Relaxed structures: ScZr5N6

In ScZr5N6, one N atom in 18 (site 1 of 2) was replaced by C or O. All runs used one cell of 36 atoms, in which the atoms and the lattice relaxed.

ScZr5N6 (C2/m), relaxed in GAM (VASP):
{"group": "C2/m", "cell": {"a": 5.631, "b": 9.768, "c": 5.627, "beta": 109.47}, "sites": [["N", "4i", 0.2458, 0, 0.7549], ["N", "8j", 0.2466, 0.1644, 0.248], ["Sc", "2a", 0, 0, 0], ["Zr", "2d", 0, 0.5, 0.5], ["Zr", "4g", 0, 0.3336, 0], ["Zr", "4h", 0, 0.165, 0.5]]}

C substituting for N (site 1 of 2) in ScZr5N6 (C2/m), 1 in 18, relaxed in r2SCAN (our DFT code):
36
Lattice="-0.939 -4.8599 -5.2815 -0.939 4.8599 -5.2815 7.4735 0 -5.28" pbc="T T T"
Zr 4.676 -1.587 -13.193
Zr 1.86 0 -13.2
Zr 4.676 1.587 -13.193
C 5.586 0 -11.87
Zr 3.728 -3.235 -10.563
Zr 0.931 -1.61 -10.553
Zr 6.524 -1.604 -10.573
Sc -1.875 0 -10.557
Sc 3.735 0 -10.576
Zr 0.931 1.61 -10.553
Zr 6.524 1.604 -10.573
Zr 3.728 3.235 -10.563
N 1.885 0 -9.266
N -0.942 -1.604 -9.245
N 4.649 -1.606 -9.24
N -0.942 1.604 -9.245
N 4.649 1.606 -9.24
Zr 2.795 -1.591 -7.933
Zr -0.012 0 -7.906
Zr 5.593 0 -7.925
Zr 2.795 1.591 -7.933
N 3.727 -3.243 -6.604
N 0.948 -1.617 -6.593
N 6.547 -1.59 -6.599
N 3.719 0 -6.577
N 0.948 1.617 -6.593
N 6.547 1.59 -6.599
N 3.727 3.243 -6.604
Sc 1.865 0 -5.285
N 2.792 -1.599 -3.963
N 0.025 0 -3.961
N 5.616 0 -3.991
N 2.792 1.599 -3.963
Zr 0.934 -1.606 -2.639
Zr 0.934 1.606 -2.639
N 1.844 0 -1.307

C substituting for N (site 1 of 2) in ScZr5N6 (C2/m), 1 in 18, relaxed in PBEsol (our DFT code):
36
Lattice="-0.9332 -4.8244 -5.2416 -0.9332 4.8244 -5.2416 7.4181 0 -5.2385" pbc="T T T"
Zr 4.634 -1.582 -13.096
Zr 1.844 0 -13.101
Zr 4.634 1.582 -13.096
N 2.768 -1.603 -11.794
C 5.544 0 -11.78
N 2.768 1.603 -11.794
Zr 3.699 -3.213 -10.483
Zr 0.921 -1.601 -10.476
Zr 6.478 -1.598 -10.486
Sc -1.864 0 -10.477
Sc 3.702 0 -10.491
Zr 0.921 1.601 -10.476
Zr 6.478 1.598 -10.486
Zr 3.699 3.213 -10.483
N -0.936 -1.591 -9.173
N 4.614 -1.593 -9.172
N 1.867 0 -9.193
N -0.936 1.591 -9.173
N 4.614 1.593 -9.172
Zr 2.775 -1.584 -7.87
Zr 5.552 0 -7.864
Zr 2.775 1.584 -7.87
Zr -0.01 0 -7.85
N 0.937 -1.602 -6.543
N 6.497 -1.582 -6.547
N 3.69 0 -6.53
N 0.937 1.602 -6.543
N 6.497 1.582 -6.547
Sc 1.849 0 -5.244
N 5.575 0 -3.955
N 2.771 -1.589 -3.933
N 0.021 0 -3.934
N 2.771 1.589 -3.933
Zr 0.926 -1.595 -2.618
Zr 0.926 1.595 -2.618
N 1.833 0 -1.295

C substituting for N (site 1 of 2) in ScZr5N6 (C2/m), 1 in 18, relaxed in GAM (VASP):
36
Lattice="-0.944 -4.8879 -5.312 -0.944 4.8879 -5.312 7.5153 0 -5.3107" pbc="T T T"
Zr 4.714 -1.593 -13.263
Zr 1.879 0 -13.272
Zr 4.714 1.593 -13.263
N 2.804 -1.626 -11.948
C 5.604 0 -11.93
N 2.804 1.626 -11.948
Zr 3.753 -3.244 -10.625
Zr 0.936 -1.618 -10.608
Zr 6.558 -1.604 -10.648
Sc -1.884 0 -10.611
Sc 3.762 0 -10.642
Zr 0.936 1.618 -10.608
Zr 6.558 1.604 -10.648
Zr 3.753 3.244 -10.625
N -0.951 -1.614 -9.311
N 4.671 -1.613 -9.293
N 1.902 0 -9.323
N -0.951 1.614 -9.311
N 4.671 1.613 -9.293
Zr -0.008 -3.256 -7.965
Zr 2.807 -1.605 -7.98
Zr 5.622 0 -7.978
Zr 2.807 1.605 -7.98
Zr -0.008 3.256 -7.965
Zr -0.025 0 -7.947
N 0.961 -1.625 -6.624
N 6.586 -1.586 -6.634
N 3.741 0 -6.605
N 0.961 1.625 -6.624
N 6.586 1.586 -6.634
Sc 1.869 0 -5.32
N 2.805 -1.596 -3.99
N 0.035 0 -3.978
N 5.648 0 -4.024
N 2.805 1.596 -3.99
N 1.844 0 -1.32

C substituting for N (site 1 of 2) in ScZr5N6 (C2/m), 1 in 18, relaxed in HSE06 (our DFT code):
36
Lattice="-0.933 -4.8366 -5.2557 -0.933 4.8366 -5.2557 7.4392 0 -5.2565" pbc="T T T"
Zr 4.659 -1.578 -13.13
Zr 1.854 0 -13.137
Zr 4.659 1.578 -13.13
C 5.559 0 -11.812
Zr 3.712 -3.219 -10.512
Zr 0.93 -1.601 -10.499
Zr 6.495 -1.596 -10.525
Sc -1.863 0 -10.506
Sc 3.721 0 -10.526
Zr 0.93 1.601 -10.499
Zr 6.495 1.596 -10.525
Zr 3.712 3.219 -10.512
N -0.937 -1.596 -9.2
N 4.628 -1.598 -9.196
N 1.882 0 -9.225
N -0.937 1.596 -9.2
N 4.628 1.598 -9.196
Zr 2.782 -1.581 -7.897
Zr -0.009 0 -7.868
Zr 5.566 0 -7.886
Zr 2.782 1.581 -7.897
N 3.713 -3.228 -6.573
N 0.947 -1.609 -6.561
N 6.518 -1.581 -6.57
N 0.947 1.609 -6.561
N 6.518 1.581 -6.57
N 3.713 3.228 -6.573
N 3.701 0 -6.542
Sc 1.858 0 -5.261
N 5.592 0 -3.977
N 2.777 -1.589 -3.944
N 0.03 0 -3.942
N 2.777 1.589 -3.944
Zr 0.932 -1.599 -2.627
Zr 0.932 1.599 -2.627
N 1.831 0 -1.3

O substituting for N (site 1 of 2) in ScZr5N6 (C2/m), 1 in 18, relaxed in r2SCAN (our DFT code):
36
Lattice="-0.9336 -4.851 -5.2791 -0.9336 4.851 -5.2791 7.4585 0 -5.2826" pbc="T T T"
N 3.758 0 -14.529
N 5.607 -3.229 -11.87
N 2.819 -1.587 -11.873
N -0.019 0 -11.854
O 5.562 0 -11.857
N 2.819 1.587 -11.873
N 5.607 3.229 -11.87
Sc 3.68 0 -10.51
N 4.645 -1.595 -9.263
N 1.881 0 -9.254
N 4.645 1.595 -9.263
N -0.943 -1.592 -9.238
N -0.943 1.592 -9.238
Zr 5.555 -3.195 -7.965
Zr 0.044 0 -7.972
Zr 5.555 3.195 -7.965
Zr 2.806 -1.609 -7.906
Zr 5.603 0 -7.931
Zr 2.806 1.609 -7.906
N 0.931 -1.589 -6.603
N 3.697 0 -6.581
N 0.931 1.589 -6.603
Zr 1.858 -3.22 -5.294
Zr 4.666 -1.612 -5.282
Sc 1.857 0 -5.277
Sc 7.452 0 -5.283
Zr 4.666 1.612 -5.282
Zr 1.858 3.22 -5.294
Zr -0.901 -1.669 -5.224
Zr -0.901 1.669 -5.224
N 2.786 -1.605 -3.964
N 0.023 0 -3.997
N 2.786 1.605 -3.964
Zr 0.926 -1.593 -2.64
Zr 3.734 0 -2.649
Zr 0.926 1.593 -2.64

O substituting for N (site 1 of 2) in ScZr5N6 (C2/m), 1 in 18, relaxed in PBEsol (our DFT code):
36
Lattice="-0.927 -4.8156 -5.2396 -0.927 4.8156 -5.2396 7.4026 0 -5.2426" pbc="T T T"
N 3.726 0 -14.423
N 5.562 -3.21 -11.784
N 2.796 -1.578 -11.783
N -0.02 0 -11.77
O 5.518 0 -11.766
N 2.796 1.578 -11.783
N 5.562 3.21 -11.784
Sc 3.653 0 -10.432
N -0.938 -1.585 -9.172
N 4.614 -1.586 -9.189
N 1.866 0 -9.184
N -0.938 1.585 -9.172
N 4.614 1.586 -9.189
Zr 5.517 -3.179 -7.9
Zr 0.038 0 -7.908
Zr 5.56 0 -7.869
Zr 5.517 3.179 -7.9
Zr 2.78 -1.597 -7.848
Zr 2.78 1.597 -7.848
N 0.925 -1.579 -6.551
N 0.925 1.579 -6.551
N 3.673 0 -6.533
Zr 1.846 -3.2 -5.251
Zr 1.846 3.2 -5.251
Zr -0.897 -1.653 -5.195
Zr 4.631 -1.602 -5.242
Sc 1.844 0 -5.238
Sc 7.397 0 -5.243
Zr 4.631 1.602 -5.242
Zr -0.897 1.653 -5.195
N 0.021 0 -3.962
N 2.766 -1.592 -3.934
N 2.766 1.592 -3.934
Zr 0.921 -1.586 -2.62
Zr 3.707 0 -2.626
Zr 0.921 1.586 -2.62

O substituting for N (site 1 of 2) in ScZr5N6 (C2/m), 1 in 18, relaxed in GAM (VASP):
36
Lattice="-0.9412 -4.8846 -5.3144 -0.9412 4.8846 -5.3144 7.5074 0 -5.3159" pbc="T T T"
N 3.803 0 -14.604
N 5.652 -3.228 -11.931
N 2.848 -1.582 -11.943
N -0.023 0 -11.913
O 5.601 0 -11.944
N 2.848 1.582 -11.943
N 5.652 3.228 -11.931
Sc 3.696 0 -10.578
N 4.667 -1.589 -9.351
N 4.667 1.589 -9.351
N -0.951 -1.583 -9.286
N 1.888 0 -9.314
N -0.951 1.583 -9.286
Zr 5.572 -3.187 -8.019
Zr 2.833 -1.635 -7.953
Zr 0.061 0 -8.033
Zr 5.641 0 -7.97
Zr 2.833 1.635 -7.953
Zr 5.572 3.187 -8.019
N 0.924 -1.583 -6.648
N 3.697 0 -6.628
N 0.924 1.583 -6.648
Zr 1.872 -3.234 -5.343
Zr 4.692 -1.611 -5.317
Sc 1.878 0 -5.305
Sc 7.493 0 -5.328
Zr 4.692 1.611 -5.317
Zr 1.872 3.234 -5.343
Zr -0.902 -1.691 -5.238
Zr -0.902 1.691 -5.238
N 2.797 -1.626 -3.999
N 0.022 0 -4.048
N 2.797 1.626 -3.999
Zr 0.935 -1.594 -2.659
Zr 3.746 0 -2.677
Zr 0.935 1.594 -2.659

O substituting for N (site 1 of 2) in ScZr5N6 (C2/m), 1 in 18, relaxed in HSE06 (our DFT code):
36
Lattice="-0.9282 -4.8272 -5.2536 -0.9282 4.8272 -5.2536 7.4231 0 -5.2584" pbc="T T T"
N 3.747 0 -14.462
N 5.583 -3.212 -11.814
N 2.809 -1.577 -11.817
N -0.019 0 -11.793
O 5.533 0 -11.799
N 2.809 1.577 -11.817
N 5.583 3.212 -11.814
Sc 3.661 0 -10.459
N -0.939 -1.581 -9.192
N 4.622 -1.586 -9.22
N 1.875 0 -9.21
N -0.939 1.581 -9.192
N 4.622 1.586 -9.22
Zr 5.527 -3.179 -7.929
Zr 2.796 -1.602 -7.866
Zr 0.048 0 -7.935
Zr 5.576 0 -7.897
Zr 2.796 1.602 -7.866
Zr 5.527 3.179 -7.929
N 0.929 -1.578 -6.573
N 0.929 1.578 -6.573
N 3.676 0 -6.549
Zr 1.849 -3.202 -5.271
Zr 4.645 -1.604 -5.256
Sc 1.849 0 -5.253
Sc 7.418 0 -5.258
Zr 4.645 1.604 -5.256
Zr 1.849 3.202 -5.271
Zr -0.894 -1.661 -5.195
Zr -0.894 1.661 -5.195
N 0.028 0 -3.981
N 2.771 -1.598 -3.945
N 2.771 1.598 -3.945
Zr 0.922 -1.584 -2.629
Zr 3.716 0 -2.637
Zr 0.922 1.584 -2.629
